Magnetic moments of TmMnSi (Pnma)

The starting structure is Materials Project mp-1207683.

VASP relaxed the atoms and the lattice in PBE, with PBE PAW potentials (Si, Mn_pv, Tm_3), a 520 eV cutoff, Gaussian smearing of 0.1 eV and 4×7×4 k-points along the computed cell's own vectors. The spins are collinear and spin–orbit coupling is left out, so no moment has an orbital part. An atom's moment is the part within a sphere round it, so the atoms' moments needn't add up to the cell's. In a test, such moments on V to Ni lay typically 0.2 to 0.4 μB from measured ordered moments. In a test, a search of spin orders like the one below ended with antiparallel spins for three in four known antiferromagnets, and with parallel ones for seven in eight ferromagnets.

Computing times, on virtual CPUs of a shared server
Method | k-points | Work | Runs | Total CPU time
PBE (VASP) | 4×7×4 | 1 cell of 12 atoms, relaxed | 10 | 4.6 h
A total includes any relaxation, mostly from another method's geometry, and further runs for band edges, spin states, other properties or references, whose cells and meshes can differ.

The 4f electrons of Tm are frozen in the core, as in Tm³⁺, so no computed moment includes theirs. By Hund's rules the free ion has 7 μB, from spin and orbit together, and a crystal's field can lower that. The PBE formation energy is against the pure elements, each relaxed by the same method, and has no fitted corrections. In a test on known compounds, such values lay typically 0.05 eV per atom from measured enthalpies, and over 0.18 in one case of ten. It doesn't show whether the crystal is stable against other compounds.

The crystal is orthorhombic (Pnma). Its 12-atom cell in JSON:
{"lattice_angstrom": [[6.8533, 0.0, 0.0], [0.0, 4.058, 0.0], [0.0, 0.0, 7.6575]], "species": ["Si", "Si", "Si", "Si", "Mn", "Mn", "Mn", "Mn", "Tm", "Tm", "Tm", "Tm"], "fractional": [[0.7845, 0.25, 0.1124], [0.2155, 0.75, 0.8876], [0.7155, 0.75, 0.6124], [0.2845, 0.25, 0.3876], [0.6455, 0.25, 0.4371], [0.3545, 0.75, 0.5629], [0.8545, 0.75, 0.9371], [0.1455, 0.25, 0.0629], [0.5135, 0.25, 0.814], [0.4865, 0.75, 0.186], [0.9865, 0.75, 0.314], [0.0135, 0.25, 0.686]]}

Spin moments in μB, without the 4f electrons of Tm, in the same order of atoms:
PBE: 0.00 0.00 0.00 0.00 2.87 −2.87 −2.87 2.87 0.05 −0.05 −0.05 0.05

Property | Method and value
Net spin moment of the 12-atom cell, without the 4f electrons of Tm | PBE gives 0.00 μB
Formation energy | PBE gives −0.555 eV/atom
Volume | PBE gives 17.75 Å³ per atom

In PBE the state given has antiparallel spins that cancel, and no gap or one of under 0.1 eV. Its spins started with sizes of 4 μB on Mn. The crystal was first relaxed from a start with parallel spins, and two other patterns of signs were then tried at that geometry. The lower lay 66 meV per atom of Mn below the first state, so it was relaxed in its turn and is the one given. The first had parallel spins, with a net moment of 8.87 μB for this cell. An order that wasn't tried may lie lower. The relaxation kept the symmetry of the atoms and their starting spins. Any distortions of under 0.02 Å were then averaged out.